Relaxed structures: Mo4S6SeTe

In Mo4S6SeTe, every Mo atom was replaced by Nb or Sn. Each began in the structure of Mo4S6SeTe, and the atoms and the lattice relaxed within its symmetry.

Nb4S6SeTe (P3m1), held on the lattice of Mo4S6SeTe, relaxed in PBE+D3(BJ) (VASP):
{"group": "P3m1", "cell": {"a": 3.205, "c": 24.706}, "sites": [["Nb", "1a", 0, 0, 0.1229], ["Nb", "1a", 0, 0, 0.6321], ["Nb", "1b", "1/3", "2/3", 0.362], ["Nb", "1b", "1/3", "2/3", 0.8712], ["S", "1a", 0, 0, 0.2988], ["S", "1a", 0, 0, 0.8077], ["S", "1b", "1/3", "2/3", 0.0583], ["S", "1b", "1/3", "2/3", 0.1875], ["S", "1b", "1/3", "2/3", 0.5672], ["S", "1b", "1/3", "2/3", 0.6964], ["Se", "1a", 0, 0, 0.9436], ["Te", "1a", 0, 0, 0.4524]]}
